Relaxed structures from a DFT study of F on O's site in ZrSiO4 (I41/amd)

They can include metastable forms and reference structures, such as a clean host or a free molecule. Learned potentials proposed many of the starting structures, and made any amorphous part.

A periodic cell (FO63Si16Zr16, charge -1), relaxed in HSE06:
96
Lattice="6.6226 -6.6226 5.988 6.6226 6.6226 5.988 -6.6226 -6.6226 5.988" pbc="T T T"
O -1.211 -1.655 2.653
O 1.211 -1.655 2.653
Si 0 -1.67 3.738
Zr 3.272 1.662 3.748
O 3.302 -2.876 4.16
O 3.29 -0.437 4.157
O 0 -2.908 4.793
O -0.001 -0.471 4.836
Zr 0 -5.086 5.205
Si 3.301 -1.656 5.228
O -4.53 -4.982 5.663
O -2.1 -4.979 5.663
O 2.1 -4.98 5.662
O 4.53 -4.981 5.663
O 2.097 1.641 5.693
O 4.526 1.667 5.655
O 2.096 -1.659 6.31
O 4.532 -1.646 6.279
Si -3.322 -4.965 6.742
Si 3.321 -4.965 6.741
Zr 0 -1.709 6.727
Zr 6.622 -1.61 6.699
Si 3.322 1.664 6.745
Zr 6.622 4.92 6.718
O 6.623 -3.781 7.039
F 6.623 -6.282 7.056
O 0 -6.193 7.137
O 0 -3.772 7.139
O 6.622 0.468 7.094
O 6.623 2.864 7.163
O -3.327 -6.176 7.821
O 3.327 -6.176 7.82
O -3.342 -3.741 7.808
O 3.341 -3.741 7.807
O 3.298 0.453 7.818
O 3.325 2.879 7.819
Zr -3.317 -8.271 8.23
Zr 3.316 -8.271 8.229
Si 0 -4.978 8.219
Zr 3.335 -1.632 8.224
Si 6.622 1.632 8.223
O -1.219 -1.687 8.649
O 1.219 -1.687 8.649
O 5.353 -1.448 8.612
O 7.892 -1.446 8.612
O -1.228 -8.273 8.656
O 1.228 -8.273 8.656
Si 6.623 -4.008 8.66
O -1.22 -4.973 9.293
O 1.219 -4.973 9.293
O 5.406 1.622 9.297
O 7.839 1.623 9.296
O 5.406 -4.889 9.373
O 7.839 -4.89 9.374
Si 6.623 -1.908 9.631
Si 0 -8.287 9.711
Zr 3.35 -4.961 9.736
Si 0 -1.672 9.715
Zr 3.309 1.65 9.738
Zr 9.936 1.65 9.738
O 3.32 -9.498 10.148
O 3.333 -7.06 10.145
O 3.346 -2.861 10.152
O 9.898 -2.861 10.151
O 3.274 -0.428 10.162
O 9.972 -0.428 10.162
O 0 -9.501 10.776
O 0 -7.066 10.787
O 0 -2.888 10.799
O 6.623 -0.554 10.76
O 0 -0.46 10.79
O 6.622 -2.884 11.027
Zr 0 -11.598 11.243
Si 3.321 -8.279 11.216
Zr -0.001 -4.97 11.198
Si 3.307 -1.647 11.228
Si 9.938 -1.647 11.228
Zr 6.623 -5.013 11.316
O 2.096 -4.956 11.643
O 4.526 -4.981 11.68
O 2.091 -8.268 12.267
O 4.527 -8.282 12.299
O 2.082 -1.672 12.294
O 11.164 -1.672 12.294
O 4.498 -1.632 12.327
O 8.747 -1.632 12.326
Si 3.3 -4.958 12.733
Zr 6.623 -1.669 12.712
O 6.622 -6.223 13.182
O 6.623 -3.785 13.22
O 3.324 -6.169 13.806
O 3.297 -3.744 13.806
Zr 3.287 -8.255 14.212
Si 6.623 -5.007 14.262
O 5.401 -4.996 15.325
O 7.844 -4.997 15.325

A periodic cell (FO63Si16Zr16, net moment 1 μB), relaxed in HSE06:
96
Lattice="6.6226 -6.6226 5.988 6.6226 6.6226 5.988 -6.6226 -6.6226 5.988" pbc="T T T"
O 1.227 -1.65 2.704
O -1.229 -1.65 2.704
Zr 3.337 1.656 3.747
Si -0.001 -1.649 3.758
O 3.321 -2.882 4.17
O 3.307 -0.435 4.166
O -0.001 -2.867 4.836
O -0.001 -0.421 4.828
Zr -0.001 -4.96 5.243
Si 3.309 -1.657 5.235
O -4.567 -4.994 5.677
O -2.114 -4.962 5.657
O 2.112 -4.962 5.657
O 4.565 -4.994 5.677
O 4.524 1.649 5.655
O 2.093 1.658 5.666
O 2.094 -1.653 6.317
O 4.529 -1.658 6.31
Si -3.328 -4.968 6.735
Si 3.326 -4.967 6.735
Zr -0.001 -1.648 6.744
Zr 6.622 -1.629 6.725
Si 3.313 1.655 6.737
Zr 6.621 4.88 6.743
O -0.001 -6.158 7.148
O 6.622 -3.761 7.116
O 6.622 2.777 7.14
O -0.001 -3.735 7.164
O 6.622 0.388 7.177
F 6.621 -6.126 7.318
O -3.318 -6.173 7.821
O 3.315 -6.172 7.821
O -3.32 -3.747 7.804
O 3.317 -3.747 7.804
O 3.317 0.439 7.812
O 3.308 2.863 7.821
Zr -3.325 -8.279 8.214
Zr 3.323 -8.279 8.215
Si -0.001 -4.952 8.234
Zr 3.31 -1.655 8.234
Si 6.622 1.611 8.241
Si 6.622 -4.809 8.315
O -1.22 -8.252 8.647
O 1.218 -8.252 8.647
O 5.409 -1.676 8.648
O 7.835 -1.676 8.648
O -1.217 -1.618 8.659
O 1.215 -1.618 8.659
O -1.218 -4.961 9.306
O 1.216 -4.961 9.306
O 5.394 -4.924 9.319
O 7.849 -4.924 9.319
O 5.409 1.641 9.322
O 7.835 1.641 9.322
Si -0.001 -8.242 9.712
Zr 3.285 -4.966 9.735
Si 6.622 -1.652 9.729
Si -0.001 -1.616 9.744
Zr 3.328 1.652 9.725
Zr 9.916 1.652 9.725
O 3.319 -2.87 10.141
O 9.924 -2.87 10.141
O 3.326 -0.44 10.145
O 9.917 -0.44 10.145
O 3.3 -9.505 10.158
O 3.314 -7.058 10.154
O -0.001 -9.472 10.776
O -0.001 -7.044 10.806
O -0.001 -2.873 10.765
O 6.621 -2.875 10.795
O -0.001 -0.388 10.82
O 6.622 -0.43 10.795
Zr -0.001 -11.532 11.122
Si 3.312 -8.279 11.223
Zr -0.001 -4.947 11.239
Si 3.338 -1.657 11.228
Si 9.905 -1.657 11.228
Zr 6.621 -4.957 11.259
O 2.097 -4.974 11.643
O 4.527 -4.964 11.654
O 2.092 -8.281 12.297
O 4.526 -8.276 12.305
O 2.164 -1.662 12.322
O 4.57 -1.652 12.286
O 8.674 -1.652 12.286
O 11.079 -1.661 12.322
Si 3.307 -4.967 12.725
Zr 6.622 -1.634 12.721
O 6.622 -6.168 13.144
O 6.622 -3.737 13.136
O 3.303 -6.184 13.8
O 3.313 -3.76 13.809
Zr 3.311 -8.278 14.222
Si 6.622 -4.948 14.204
O 5.406 -4.941 15.281
O 7.837 -4.941 15.281

A periodic cell (FO63Si16Zr16, net moment 1 μB), relaxed in HSE06:
96
Lattice="6.6226 -6.6226 5.988 6.6226 6.6226 5.988 -6.6226 -6.6226 5.988" pbc="T T T"
O -1.211 -1.644 2.653
O 1.211 -1.644 2.653
Si 0 -1.648 3.736
Zr 3.305 1.654 3.749
O 3.308 -2.875 4.161
O 3.302 -0.441 4.161
O 0 -2.88 4.801
O -0.001 -0.45 4.836
Zr -0.001 -5.002 5.224
Si 3.306 -1.658 5.234
O -4.535 -4.988 5.662
O -2.101 -4.97 5.663
O 2.101 -4.97 5.663
O 4.534 -4.988 5.662
O 2.098 1.639 5.686
O 4.531 1.657 5.66
O 2.095 -1.659 6.316
O 4.529 -1.649 6.299
Si -3.323 -4.971 6.74
Si 3.322 -4.971 6.74
Zr 0 -1.684 6.731
Zr 6.623 -1.609 6.689
Si 3.322 1.655 6.746
Zr 6.623 4.927 6.729
O 6.623 -3.761 7.038
O 0 -6.185 7.144
F 6.623 -6.245 7.078
O 0 -3.761 7.144
O 6.622 0.453 7.133
O 6.623 2.868 7.16
O -3.312 -6.183 7.82
O 3.312 -6.182 7.82
O -3.332 -3.748 7.809
O 3.331 -3.748 7.809
O 3.316 0.44 7.82
O 3.322 2.872 7.819
Zr -3.317 -8.276 8.229
Zr 3.315 -8.276 8.23
Si 0 -4.971 8.224
Zr 3.311 -1.651 8.232
Si 6.623 1.648 8.233
O -1.221 -8.27 8.644
O 1.221 -8.269 8.644
Si 6.623 -4.189 8.589
O 5.387 -1.597 8.636
O 7.858 -1.597 8.635
O -1.217 -1.674 8.652
O 1.216 -1.673 8.652
O -1.216 -4.965 9.301
O 1.216 -4.965 9.301
O 5.407 1.643 9.307
O 7.838 1.643 9.307
O 5.392 -4.922 9.352
O 7.853 -4.922 9.352
Si 0 -8.276 9.707
Zr 3.318 -4.969 9.738
Si 0 -1.664 9.724
Si 6.622 -1.738 9.707
Zr 3.314 1.65 9.738
Zr 9.931 1.65 9.736
O 3.315 -9.497 10.15
O 3.321 -7.063 10.149
O 3.32 -2.872 10.152
O 9.926 -2.872 10.152
O 3.297 -0.44 10.153
O 9.948 -0.44 10.153
O 0 -9.488 10.777
O -0.001 -7.059 10.789
O 0 -2.879 10.805
O 6.623 -0.482 10.785
O -0.001 -0.45 10.8
O 6.623 -2.875 10.9
Zr 0 -11.591 11.22
Si 3.316 -8.28 11.222
Zr 0 -4.962 11.214
Si 3.308 -1.656 11.227
Si 9.937 -1.656 11.227
Zr 6.622 -5.013 11.305
O 2.091 -4.965 11.648
O 4.525 -4.983 11.674
O 2.093 -8.271 12.286
O 4.527 -8.282 12.304
O 2.086 -1.662 12.299
O 4.516 -1.651 12.31
O 8.73 -1.651 12.311
O 11.159 -1.662 12.299
Si 3.3 -4.968 12.734
Zr 6.622 -1.658 12.717
O 6.623 -6.204 13.173
O 6.623 -3.769 13.175
O 3.306 -6.183 13.808
O 3.3 -3.751 13.806
Zr 3.311 -8.273 14.219
Si 6.623 -4.981 14.244
O 5.404 -4.977 15.311
O 7.841 -4.977 15.311

A periodic cell (FO63Si16Zr16, charge +1), relaxed in DD-RSH-CAM:
96
Lattice="6.6226 -6.6226 5.988 6.6226 6.6226 5.988 -6.6226 -6.6226 5.988" pbc="T T T"
O -1.197 -1.659 2.648
O 1.197 -1.659 2.648
Si 0 -1.649 3.744
Zr 3.329 1.661 3.747
O 3.317 -2.865 4.165
O 3.306 -0.446 4.163
O 0 -2.858 4.817
O 0 -0.433 4.81
Zr 0 -4.955 5.249
Si 3.31 -1.655 5.242
O -4.562 -4.987 5.677
O -2.124 -4.96 5.655
O 2.124 -4.96 5.655
O 4.562 -4.987 5.677
O 2.108 1.659 5.665
O 4.529 1.654 5.661
O 2.103 -1.653 6.323
O 4.526 -1.653 6.311
Si -3.33 -4.965 6.735
Si 3.33 -4.965 6.736
Zr 0 -1.649 6.745
Zr 6.622 -1.634 6.739
Si 3.317 1.657 6.739
Zr 6.622 4.82 6.74
O 0 -6.159 7.146
O 6.623 -3.79 7.122
O 0 -3.744 7.16
O 6.623 0.431 7.16
O 6.623 2.829 7.154
F 6.622 -6.165 7.337
O -3.327 -6.172 7.815
O 3.327 -6.172 7.815
O -3.318 -3.756 7.811
O 3.317 -3.756 7.811
O 3.317 0.452 7.819
O 3.323 2.865 7.816
Zr -3.307 -8.275 8.234
Zr 3.307 -8.274 8.233
Si 0 -4.956 8.227
Zr 3.307 -1.655 8.238
Si 6.622 1.624 8.245
Si 6.623 -4.833 8.315
O -1.209 -8.26 8.642
O 1.209 -8.26 8.642
O 5.417 -1.665 8.65
O 7.828 -1.665 8.65
O -1.205 -1.623 8.677
O 1.205 -1.623 8.677
O -1.206 -4.967 9.307
O 1.205 -4.967 9.307
O 5.404 -4.927 9.319
O 7.841 -4.927 9.319
O 5.415 1.648 9.313
O 7.829 1.648 9.313
Si 0 -8.254 9.71
Zr 3.293 -4.961 9.734
Si 6.623 -1.649 9.731
Zr 3.326 1.653 9.729
Zr 9.919 1.653 9.729
Si 0 -1.622 9.758
O 3.306 -9.488 10.153
O 3.316 -7.069 10.151
O 3.297 -2.862 10.154
O 9.948 -2.862 10.154
O 3.31 -0.442 10.155
O 9.936 -0.442 10.155
O 0 -9.469 10.78
O 0 -7.063 10.802
O 0 -2.862 10.813
O 6.622 -2.859 10.804
O 6.622 -0.439 10.803
O 0 -0.431 10.876
Zr 0 -11.518 11.12
Si 3.313 -8.277 11.23
Zr 0 -4.989 11.206
Si 3.303 -1.653 11.229
Si 9.943 -1.653 11.229
Zr 6.623 -4.959 11.257
O 2.094 -4.968 11.649
O 4.514 -4.964 11.653
O 2.097 -8.276 12.299
O 4.52 -8.275 12.311
O 2.087 -1.658 12.305
O 4.51 -1.653 12.306
O 8.735 -1.653 12.305
O 11.158 -1.658 12.305
Si 3.305 -4.966 12.727
Zr 6.623 -1.637 12.709
O 6.623 -6.162 13.135
O 6.623 -3.746 13.134
O 3.305 -6.171 13.807
O 3.299 -3.757 13.804
Zr 3.315 -8.277 14.227
Si 6.623 -4.953 14.199
O 5.422 -4.947 15.285
O 7.823 -4.947 15.285

A periodic cell (FO63Si16Zr16, net moment 1 μB), relaxed in DD-RSH-CAM:
96
Lattice="6.6226 -6.6226 5.988 6.6226 6.6226 5.988 -6.6226 -6.6226 5.988" pbc="T T T"
O -1.203 -1.643 2.651
O 1.203 -1.643 2.651
Si 0 -1.645 3.735
Zr 3.308 1.656 3.753
O 3.308 -2.866 4.162
O 3.302 -0.446 4.161
O 0 -2.868 4.801
O 0 -0.452 4.833
Zr 0 -4.998 5.227
Si 3.308 -1.656 5.234
O -4.528 -4.986 5.663
O -2.11 -4.97 5.661
O 2.11 -4.97 5.662
O 4.528 -4.986 5.664
O 2.106 1.64 5.69
O 4.525 1.657 5.662
O 2.103 -1.658 6.314
O 4.524 -1.648 6.298
Si -3.322 -4.971 6.74
Si 3.322 -4.971 6.741
Zr 0 -1.686 6.732
Zr 6.622 -1.611 6.691
Si 3.323 1.655 6.748
Zr 6.622 4.919 6.715
F 6.623 -6.262 7.041
O 6.623 -3.779 7.045
O 0 -6.176 7.142
O 0 -3.768 7.144
O 6.623 0.458 7.134
O 6.623 2.856 7.158
O -3.317 -6.173 7.82
O 3.317 -6.174 7.82
O -3.334 -3.756 7.809
O 3.333 -3.755 7.809
O 3.319 0.448 7.821
O 3.324 2.864 7.82
Zr -3.315 -8.275 8.23
Zr 3.314 -8.275 8.229
Si 0 -4.972 8.223
Zr 3.311 -1.65 8.231
Si 6.622 1.646 8.233
O -1.213 -8.272 8.647
O 1.213 -8.272 8.648
Si 6.623 -4.192 8.593
O -1.21 -1.678 8.646
O 1.21 -1.678 8.646
O 5.394 -1.596 8.638
O 7.851 -1.596 8.637
O -1.208 -4.968 9.3
O 1.208 -4.968 9.3
O 5.415 1.644 9.308
O 7.83 1.644 9.307
O 5.399 -4.906 9.364
O 7.846 -4.907 9.364
Si 0 -8.28 9.711
Zr 3.314 -4.966 9.739
Si 0 -1.669 9.717
Si 6.623 -1.732 9.708
Zr 3.313 1.651 9.738
Zr 9.932 1.65 9.739
O 3.321 -7.069 10.149
O 3.314 -9.489 10.15
O 3.318 -2.864 10.153
O 9.927 -2.864 10.153
O 3.298 -0.447 10.154
O 9.947 -0.447 10.154
O 0 -9.486 10.781
O 0 -7.07 10.793
O 0 -2.878 10.798
O 0 -0.464 10.786
O 6.622 -0.485 10.786
O 6.622 -2.857 10.907
Zr -0.001 -11.603 11.209
Si 3.315 -8.279 11.222
Zr -0.001 -4.967 11.207
Si 3.307 -1.655 11.227
Si 9.938 -1.655 11.227
Zr 6.623 -5.004 11.317
O 2.098 -4.966 11.65
O 4.517 -4.982 11.678
O 2.099 -8.27 12.286
O 4.519 -8.281 12.302
O 2.094 -1.665 12.298
O 11.151 -1.665 12.298
O 4.506 -1.649 12.311
O 8.739 -1.649 12.311
Si 3.3 -4.968 12.735
Zr 6.623 -1.653 12.719
O 6.622 -6.195 13.171
O 6.622 -3.776 13.178
O 3.304 -6.175 13.809
O 3.298 -3.759 13.808
Zr 3.311 -8.273 14.22
Si 6.623 -4.982 14.245
O 5.41 -4.976 15.31
O 7.835 -4.976 15.31

A periodic cell (FO63Si16Zr16, charge -1), relaxed in DD-RSH-CAM:
96
Lattice="6.6226 -6.6226 5.988 6.6226 6.6226 5.988 -6.6226 -6.6226 5.988" pbc="T T T"
O -1.205 -1.654 2.654
O 1.205 -1.654 2.654
Si 0 -1.667 3.738
Zr 3.269 1.664 3.748
O 3.304 -2.868 4.159
O 3.291 -0.445 4.156
O 0 -2.897 4.795
O 0 -0.474 4.834
Zr 0 -5.084 5.2
Si 3.302 -1.655 5.227
O -4.524 -4.98 5.663
O -2.108 -4.98 5.663
O 2.108 -4.98 5.663
O 4.523 -4.979 5.663
O 2.106 1.64 5.698
O 4.52 1.667 5.654
O 2.104 -1.658 6.309
O 4.525 -1.644 6.277
Si -3.323 -4.965 6.741
Si 3.322 -4.965 6.742
Zr 0 -1.708 6.722
Zr 6.623 -1.613 6.703
Si 3.325 1.664 6.746
Zr 6.623 4.916 6.714
F 6.622 -6.285 7.034
O 0 -6.181 7.135
O 0 -3.78 7.138
O 6.623 -3.796 7.053
O 6.622 0.47 7.097
O 6.622 2.856 7.163
O -3.329 -6.168 7.82
O 3.329 -6.168 7.82
O -3.341 -3.749 7.806
O 3.34 -3.749 7.806
O 3.302 0.461 7.819
O 3.326 2.87 7.82
Zr -3.321 -8.27 8.227
Zr 3.321 -8.27 8.228
Si 0 -4.976 8.22
Zr 3.338 -1.632 8.224
Si 6.623 1.631 8.223
O -1.212 -1.69 8.643
O 1.212 -1.69 8.642
O 5.36 -1.452 8.611
O 7.885 -1.451 8.611
O -1.22 -8.276 8.658
O 1.219 -8.276 8.658
Si 6.623 -4.001 8.673
O -1.211 -4.975 9.294
O 1.211 -4.975 9.294
O 5.414 1.624 9.296
O 7.831 1.624 9.296
O 5.412 -4.879 9.38
O 7.833 -4.88 9.38
Si 6.623 -1.903 9.635
Si 0 -8.292 9.713
Zr 3.354 -4.959 9.737
Si 0 -1.674 9.707
Zr 3.313 1.648 9.74
Zr 9.932 1.648 9.74
O 3.318 -9.491 10.147
O 3.332 -7.067 10.144
O 3.344 -2.853 10.153
O 9.901 -2.853 10.153
O 3.276 -0.435 10.163
O 9.97 -0.435 10.163
O 0 -9.499 10.78
O -0.001 -7.078 10.788
O 0 -2.883 10.793
O 6.623 -0.556 10.763
O -0.001 -0.473 10.777
O 6.622 -2.872 11.034
Zr 0 -11.607 11.249
Si 3.321 -8.278 11.215
Zr 0 -4.973 11.2
Si 3.308 -1.647 11.228
Si 9.937 -1.647 11.228
Zr 6.622 -5.005 11.314
O 2.103 -4.956 11.642
O 4.516 -4.982 11.686
O 2.098 -8.266 12.264
O 4.518 -8.281 12.297
O 2.087 -1.673 12.29
O 11.157 -1.673 12.29
O 4.49 -1.631 12.329
O 8.755 -1.631 12.329
Si 3.297 -4.958 12.734
Zr 6.622 -1.662 12.706
O 6.623 -6.213 13.181
O 6.623 -3.794 13.22
O 3.32 -6.162 13.807
O 3.296 -3.752 13.808
Zr 3.284 -8.255 14.211
Si 6.622 -5.007 14.263
O 5.41 -4.995 15.327
O 7.835 -4.995 15.327

A periodic cell (FO63Si16Zr16, net moment 1 μB), relaxed in DD-RSH-CAM:
96
Lattice="6.6226 -6.6226 5.988 6.6226 6.6226 5.988 -6.6226 -6.6226 5.988" pbc="T T T"
O -1.225 -1.655 2.71
O 1.223 -1.655 2.71
Zr 3.334 1.656 3.746
Si -0.001 -1.65 3.758
O 3.32 -2.874 4.171
O 3.31 -0.442 4.167
O -0.001 -2.86 4.836
O -0.001 -0.432 4.829
Si 3.31 -1.656 5.235
Zr -0.001 -4.96 5.25
O -4.561 -4.99 5.676
O -2.124 -4.962 5.656
O 2.122 -4.963 5.656
O 4.559 -4.99 5.676
O 2.101 1.659 5.668
O 4.517 1.65 5.656
O 2.103 -1.653 6.316
O 4.522 -1.656 6.309
Si -3.33 -4.966 6.734
Si 3.328 -4.966 6.734
Zr -0.001 -1.649 6.744
Zr 6.621 -1.635 6.726
Si 3.313 1.655 6.738
Zr 6.621 4.88 6.743
O -0.001 -6.152 7.148
O 6.622 -3.765 7.124
O 6.622 2.758 7.139
O -0.001 -3.741 7.165
O 6.622 0.386 7.181
F 6.621 -6.114 7.336
O -3.321 -6.165 7.818
O 3.318 -6.165 7.819
O -3.32 -3.754 7.804
O 3.318 -3.753 7.804
O 3.319 0.447 7.814
O 3.311 2.856 7.821
Zr -3.325 -8.278 8.216
Zr 3.323 -8.277 8.215
Si -0.001 -4.952 8.234
Zr 3.309 -1.657 8.232
Si 6.622 1.604 8.242
Si 6.622 -4.81 8.316
O -1.213 -8.254 8.647
O 1.211 -8.254 8.647
O 5.415 -1.671 8.649
O 7.828 -1.672 8.649
O -1.209 -1.62 8.657
O 1.207 -1.62 8.657
O -1.212 -4.961 9.304
O 1.21 -4.961 9.304
O 5.403 -4.918 9.322
O 7.841 -4.919 9.322
O 5.416 1.637 9.323
O 7.827 1.637 9.323
Si -0.001 -8.243 9.711
Zr 3.287 -4.967 9.733
Si 6.622 -1.652 9.729
Si -0.001 -1.617 9.74
Zr 3.326 1.654 9.726
Zr 9.918 1.654 9.727
O 3.322 -2.863 10.14
O 9.922 -2.863 10.14
O 3.329 -0.446 10.144
O 9.914 -0.446 10.143
O 3.3 -9.496 10.159
O 3.311 -7.064 10.155
O -0.001 -9.467 10.774
O -0.001 -7.053 10.806
O -0.001 -2.866 10.763
O 6.621 -2.866 10.796
O -0.001 -0.392 10.809
O 6.622 -0.437 10.794
Zr -0.001 -11.529 11.12
Si 3.311 -8.278 11.223
Zr -0.001 -4.95 11.233
Si 3.345 -1.656 11.225
Si 9.898 -1.656 11.225
Zr 6.622 -4.956 11.26
O 2.103 -4.972 11.644
O 4.519 -4.964 11.656
O 2.098 -8.279 12.297
O 4.518 -8.275 12.304
O 2.183 -1.665 12.322
O 4.569 -1.652 12.283
O 8.675 -1.652 12.282
O 11.061 -1.665 12.322
Si 3.307 -4.967 12.726
Zr 6.622 -1.634 12.723
O 6.622 -6.16 13.142
O 6.622 -3.745 13.133
O 3.301 -6.175 13.802
O 3.309 -3.767 13.809
Zr 3.311 -8.279 14.22
Si 6.622 -4.948 14.201
O 5.418 -4.938 15.281
O 7.826 -4.938 15.281
